Relaxed structures: Tl4ClBr3

In Tl4ClBr3, every Tl atom was replaced by K, In or Cs. Each began in the structure of Tl4ClBr3, and the atoms and the lattice relaxed within its symmetry.

K4ClBr3 (Cmmm), held on the lattice of Tl4ClBr3, relaxed in PBE (GPAW):
{"group": "Cmmm", "cell": {"a": 8.013, "b": 16.023, "c": 4.008}, "sites": [["Br", "2c", 0, 0.5, 0.5], ["Br", "4j", 0, 0.249, 0.5], ["Cl", "2d", 0, 0, 0.5], ["K", "8p", 0.2443, 0.1229, 0]]}
